Relaxed structures: MnAl12

The amount of Au in MnAl12 was varied, by putting it in place of one Al atom in cells of 52, 26 and 13 atoms. In each cell the atoms and the lattice relaxed.

MnAl12 (Im-3), relaxed in LAK (VASP):
{"group": "Im-3", "cell": {"a": 7.412}, "sites": [["Al", "24g", 0, 0.3061, 0.1849], ["Mn", "2a", 0, 0, 0]]}

Au substituting for Al in MnAl12 (Im-3), 2.08% Au, relaxed in r2SCAN (our DFT code):
52
Lattice="0.0171 -7.4086 7.4187 -7.429 0.0172 7.4187 0.0171 -7.4086 -7.4187" pbc="T T T"
Al -1.35 -7.413 -5.158
Al -1.36 -7.391 -2.227
Al 0.028 -12.561 -1.376
Al 0.019 -9.657 -1.372
Al 0.001 -5.181 -1.362
Al 0.003 -2.276 -1.379
Al -5.162 -8.787 0
Al -2.252 -8.693 0
Al -5.147 -6.002 0
Au -2.335 -5.942 0
Al 0.028 -12.561 1.376
Al -2.311 -11.097 1.447
Al 0.019 -9.657 1.372
Al 0.001 -5.181 1.362
Al 0.003 -2.276 1.379
Al -5.068 -11.113 1.458
Al -5.102 -3.683 1.47
Al -2.334 -3.696 1.467
Al -6.026 -7.394 2.245
Al -1.36 -7.391 2.227
Al -3.676 -13.36 2.337
Al -3.694 -8.855 2.333
Al -3.706 -5.942 2.336
Al -3.705 -1.449 2.335
Al -5.942 -12.479 3.704
Al -1.424 -12.483 3.704
Mn -3.684 -11.104 3.706
Al -5.951 -9.728 3.705
Al -1.435 -9.729 3.701
Al -5.959 -5.07 3.715
Al -1.441 -5.075 3.715
Mn -3.702 -3.696 3.713
Al -5.969 -2.319 3.714
Al -1.452 -2.32 3.718
Al -3.689 -13.351 5.082
Al -3.688 -8.858 5.083
Al -3.693 -5.951 5.081
Al -3.711 -1.446 5.085
Al -6.029 -7.404 5.165
Al -1.35 -7.413 5.158
Al -5.085 -11.092 5.948
Al -2.317 -11.104 5.952
Al -5.085 -3.705 5.961
Al -2.328 -3.688 5.971
Al -5.136 -8.783 7.419
Al -2.233 -8.788 7.419
Mn -7.314 -7.446 7.419
Al -5.159 -6.027 7.419
Al -2.246 -6.041 7.419
Mn -7.426 0.015 7.419
Al -6.029 -7.404 9.672
Al -6.026 -7.394 12.592

Au substituting for Al in MnAl12 (Im-3), 2.08% Au, relaxed in PBEsol (our DFT code):
52
Lattice="0.0168 -7.4131 7.4251 -7.4332 0.0169 7.4251 0.0168 -7.4131 -7.4251" pbc="T T T"
Al -1.346 -7.418 -5.157
Al -1.359 -7.394 -2.231
Al 0.029 -12.564 -1.373
Al 0.018 -9.668 -1.368
Al -0.004 -5.18 -1.358
Al 0.002 -2.284 -1.376
Al -5.161 -8.788 0
Al -2.265 -8.685 0
Mn -7.412 -7.398 0
Al -5.135 -6.013 0
Au -2.34 -5.956 0
Al 0.029 -12.564 1.373
Al -2.317 -11.101 1.443
Al 0.018 -9.668 1.368
Al -0.004 -5.18 1.358
Al 0.002 -2.284 1.376
Al -5.068 -11.12 1.455
Al -5.099 -3.686 1.465
Al -2.342 -3.701 1.458
Al -1.359 -7.394 2.231
Al -3.678 -13.373 2.343
Al -3.698 -8.855 2.341
Al -6.033 -7.399 2.252
Al -3.706 -5.952 2.342
Al -3.707 -1.445 2.34
Al -5.951 -12.483 3.707
Al -1.42 -12.486 3.707
Mn -3.686 -11.112 3.709
Al -5.961 -9.739 3.709
Al -1.431 -9.739 3.704
Al -5.968 -5.07 3.718
Al -1.437 -5.073 3.718
Mn -3.703 -3.699 3.716
Al -5.978 -2.326 3.716
Al -1.448 -2.326 3.721
Al -3.69 -13.365 5.084
Al -3.69 -8.858 5.085
Al -3.695 -5.96 5.082
Al -3.714 -1.442 5.084
Al -6.038 -7.409 5.164
Al -1.346 -7.418 5.157
Al -5.082 -11.099 5.96
Al -2.325 -11.114 5.967
Al -5.085 -3.707 5.971
Al -2.334 -3.688 5.983
Al -5.134 -8.783 7.425
Al -2.238 -8.789 7.425
Mn -7.318 -7.451 7.425
Al -5.158 -6.034 7.425
Al -2.252 -6.048 7.425
Al -6.038 -7.409 9.687
Al -6.033 -7.399 12.599

Au substituting for Al in MnAl12 (Im-3), 2.08% Au, relaxed in HSE06 (our DFT code):
52
Lattice="0.0184 -7.4169 7.4258 -7.4362 0.0185 7.4258 0.0184 -7.4169 -7.4258" pbc="T T T"
Al -1.345 -7.421 -5.156
Al -1.357 -7.398 -2.225
Al 0.03 -12.569 -1.374
Al 0.022 -9.671 -1.369
Al -0.003 -5.189 -1.355
Al 0.003 -2.288 -1.377
Al -5.163 -8.791 0
Al -2.261 -8.692 0
Mn -7.415 -7.398 0
Al -5.143 -6.011 0
Au -2.347 -5.963 0
Al 0.03 -12.569 1.374
Al -2.314 -11.106 1.444
Al 0.022 -9.671 1.369
Al -0.003 -5.189 1.355
Al 0.003 -2.288 1.377
Al -5.068 -11.125 1.455
Al -5.102 -3.686 1.466
Al -2.34 -3.701 1.459
Al -1.357 -7.398 2.225
Al -3.676 -13.377 2.342
Al -3.696 -8.858 2.339
Al -6.034 -7.401 2.251
Al -3.711 -5.948 2.344
Al -3.707 -1.447 2.342
Al -5.952 -12.488 3.706
Al -1.417 -12.494 3.709
Mn -3.685 -11.115 3.709
Al -5.961 -9.741 3.708
Al -1.431 -9.743 3.703
Al -5.971 -5.071 3.72
Al -1.435 -5.077 3.717
Mn -3.704 -3.698 3.717
Al -5.98 -2.324 3.718
Al -1.449 -2.326 3.722
Al -3.693 -13.365 5.082
Al -3.689 -8.864 5.084
Al -3.694 -5.96 5.083
Al -3.715 -1.441 5.086
Al -6.036 -7.412 5.164
Al -1.345 -7.421 5.156
Al -5.083 -11.103 5.96
Al -2.322 -11.118 5.967
Al -5.087 -3.708 5.971
Al -2.333 -3.689 5.982
Al -5.129 -8.787 7.426
Al -2.236 -8.792 7.426
Mn -7.308 -7.457 7.426
Al -5.163 -6.038 7.426
Al -2.253 -6.05 7.426
Al -6.036 -7.412 9.688
Al -6.034 -7.401 12.601

Au substituting for Al in MnAl12 (Im-3), 4.17% Au, relaxed in r2SCAN (our DFT code):
26
Lattice="0 0 -7.4054 -0.0308 7.4054 0 7.4524 -0.0309 0" pbc="T T T"
Al 7.43 2.201 -6.05
Al 5.079 3.695 -5.956
Al 7.427 5.102 -6.036
Al 2.313 3.691 -5.94
Al 6.089 -0.02 -5.178
Al 1.363 7.389 -5.16
Al 3.722 1.44 -5.069
Al 3.705 5.933 -5.07
Al 1.457 2.317 -3.703
Al 5.985 2.312 -3.703
Mn 3.718 3.689 -3.703
Al 1.439 5.063 -3.703
Al 5.968 5.057 -3.703
Al 3.722 1.44 -2.336
Al 3.705 5.933 -2.335
Al 6.089 -0.02 -2.227
Al 1.363 7.389 -2.245
Al 2.313 3.691 -1.465
Al 7.43 2.201 -1.355
Al 5.079 3.695 -1.449
Al 7.427 5.102 -1.37
Al 2.266 1.376 0
Au 5.088 1.415 0
Al 2.244 6.001 0
Al 5.152 6.088 0
Mn 0.072 7.348 0

Au substituting for Al in MnAl12 (Im-3), 4.17% Au, relaxed in PBEsol (our DFT code):
26
Lattice="0 0 -7.4103 -0.0306 7.4094 0 7.4554 -0.0307 0" pbc="T T T"
Al 7.43 2.206 -6.06
Al 2.319 3.692 -5.95
Al 5.076 3.696 -5.971
Al 7.429 5.101 -6.045
Al 6.094 -0.018 -5.179
Al 1.359 7.392 -5.159
Al 3.726 1.435 -5.071
Al 3.706 5.94 -5.07
Al 1.453 2.323 -3.705
Al 5.992 2.318 -3.705
Mn 3.722 3.69 -3.705
Al 1.433 5.06 -3.705
Al 5.974 5.056 -3.705
Al 3.726 1.435 -2.34
Al 3.706 5.94 -2.34
Al 1.359 7.392 -2.252
Al 6.094 -0.018 -2.231
Al 2.319 3.692 -1.46
Al 5.076 3.696 -1.44
Al 7.429 5.101 -1.366
Al 7.43 2.206 -1.35
Al 2.28 1.371 0
Au 5.088 1.407 0
Al 2.25 6.01 0
Al 5.146 6.104 0
Mn 0.075 7.352 0

Au substituting for Al in MnAl12 (Im-3), 4.17% Au, relaxed in HSE06 (our DFT code):
26
Lattice="0 0 -7.4111 -0.0329 7.4161 0 7.4586 -0.033 0" pbc="T T T"
Al 7.431 2.201 -6.063
Al 2.319 3.696 -5.953
Al 5.077 3.701 -5.971
Al 7.433 5.1 -6.045
Al 6.101 -0.022 -5.184
Al 1.359 7.397 -5.158
Al 3.722 1.442 -5.067
Al 3.707 5.944 -5.069
Al 1.45 2.326 -3.706
Al 5.997 2.317 -3.706
Mn 3.722 3.695 -3.706
Al 1.431 5.066 -3.706
Al 5.974 5.06 -3.706
Al 3.722 1.442 -2.344
Al 3.707 5.944 -2.342
Al 1.359 7.397 -2.253
Al 6.101 -0.022 -2.227
Al 2.319 3.696 -1.458
Al 5.077 3.701 -1.44
Al 7.433 5.1 -1.366
Al 7.431 2.201 -1.348
Al 2.271 1.372 0
Au 5.078 1.399 0
Al 2.254 6.018 0
Al 5.147 6.108 0
Mn 0.083 7.356 0

Au substituting for Al in MnAl12 (Im-3), 8.33% Au, relaxed in r2SCAN (our DFT code):
13
Lattice="-3.787 3.7261 3.7025 3.787 -3.7261 3.7025 3.7124 3.6509 -3.7025" pbc="T T T"
Al 2.321 3.665 -1.495
Al 2.261 1.36 0
Au 5.137 1.39 0
Al -0.028 2.223 1.354
Al -0.057 5.118 1.368
Al 2.321 3.665 1.495
Al 1.391 -0.008 2.243
Al 3.759 -1.504 2.348
Al 3.73 1.392 2.335
Al -1.481 2.315 3.703
Al 1.428 2.364 3.703
Mn -3.684 3.658 3.703
Al 1.391 -0.008 5.162

Au substituting for Al in MnAl12 (Im-3), 8.33% Au, relaxed in PBEsol (our DFT code):
13
Lattice="-3.7764 3.7258 3.7081 3.7764 -3.7258 3.7081 3.7044 3.653 -3.7081" pbc="T T T"
Al 2.324 3.668 -1.492
Al 2.275 1.354 0
Au 5.109 1.374 0
Al -0.031 2.227 1.346
Al -0.055 5.114 1.363
Al 2.324 3.668 1.492
Al 1.378 -0.009 2.26
Al 3.722 1.388 2.345
Al 3.746 -1.499 2.362
Al -1.47 2.325 3.708
Al 1.414 2.382 3.708
Mn -3.665 3.66 3.708
Al 1.378 -0.009 5.156

Au substituting for Al in MnAl12 (Im-3), 8.33% Au, relaxed in LAK (VASP):
13
Lattice="-3.8029 3.7373 3.7025 3.8029 -3.7373 3.7025 3.7179 3.6515 -3.7025" pbc="T T T"
Al 2.326 3.665 -1.478
Al 2.253 1.361 0
Au 5.141 1.385 0
Al -0.031 2.24 1.358
Al -0.062 5.117 1.365
Al 2.326 3.665 1.478
Al 1.394 -0.006 2.245
Al 3.772 -1.497 2.345
Al 3.741 1.38 2.337
Al -1.473 2.325 3.703
Al 1.429 2.35 3.703
Mn -3.709 3.668 3.703
Al 1.394 -0.006 5.16

Au substituting for Al in MnAl12 (Im-3), 8.33% Au, relaxed in HSE06 (our DFT code):
13
Lattice="-3.7997 3.747 3.6983 3.7997 -3.747 3.6983 3.7064 3.6527 -3.6983" pbc="T T T"
Al 2.321 3.669 -1.488
Al 2.26 1.345 0
Au 5.134 1.373 0
Al -0.036 2.228 1.343
Al -0.071 5.135 1.36
Al 2.321 3.669 1.488
Al 1.385 -0.008 2.253
Al 3.729 1.388 2.338
Al 3.763 -1.519 2.355
Al -1.469 2.33 3.698
Al 1.405 2.387 3.698
Mn -3.689 3.675 3.698
Al 1.385 -0.008 5.144
